Computed properties of La3FeSn (P4mm)

The starting structure is a calculated one from the Open Quantum Materials Database.

r2SCAN: meta-GGA DFT (VASP), gave the structure
HSE06: hybrid DFT (VASP), at the r2SCAN geometry
PBEsol: plane-wave DFT (VASP), relaxed for itself
PET-OMat-S: machine-learned potential, relaxed for itself

Computing times, on virtual CPUs of a shared Intel Xeon server
Method | k-points | One run
r2SCAN (VASP) | 8×8×8 | not given
PBEsol (VASP) | 8×8×8 | not given
LAK (VASP) | 8×8×8 | not given
HSE06 (VASP) | 6×6×6 | not given
M06-SX (VASP) | 6×6×6 | not given
PET-OMat-S | n/a | under 1 s on 1 CPU
PBEsol+DMFT (w2dynamics) | 8×6×6 | 4.5 min on 8 CPUs
One run is the wall time to compute the 5-atom cell from scratch, at fixed geometry with those k-points, plus any analysis of its bands, orbitals and charges, which differs between methods. HSE06 (VASP) takes its exact exchange from every second k-point along each axis. M06-SX (VASP) takes its exact exchange from every second k-point along each axis. DMFT's k-points and times are for primitive cells, which can have fewer atoms, and one run covers its bands and all the iterations of its loop.

The properties listed below are for a state with no moment on Fe. HSE06 tends to make a metal's bands too wide and its moments too large, so a GGA is often nearer to measurement. The density of states is a broadened average over interpolated bands, and can be 20% or more from the value at the Fermi level itself.

{"space_group": "P4mm (No. 99)", "abc_angstrom": [5.263, 5.263, 5.2], "angles": [90, 90, 90], "sites": [["Fe", "1a", 0, 0, 0.4497], ["Sn", "1b", 0.5, 0.5, 0.9862], ["La", "1a", 0, 0, 0.0035], ["La", "2c", 0, 0.5, 0.4912]]}

Method | Formation energy (eV/atom) | Volume per atom (Å³) | Density of states at E_F (states/eV per atom)
r2SCAN | −0.366 | 28.80 | 0.46
HSE06 | n/a | n/a | 0.35
PBEsol | −0.413 | 27.55 | 0.53
PET-OMat-S | −0.365 | 29.27 | n/a

It has no band gap in r2SCAN. It has none in HSE06 or M06-SX either. r2SCAN in the program GPAW has no result, as it didn't converge within the allowed steps. PBEsol in the program GPAW has no result, as it didn't converge within the allowed steps. Dynamical mean-field theory (PBEsol+DMFT in w2dynamics; U = 6.6 eV and J = 0.82 eV on Fe d; no 4f states) describes the paramagnet at 600 K. Such results depend on U and J. The paramagnet is a Fermi liquid. It has a mass enhancement of 1.1 and no large unscreened d moment.

At 0 K, PET-OMat-S finds a vibration that is very soft or unstable.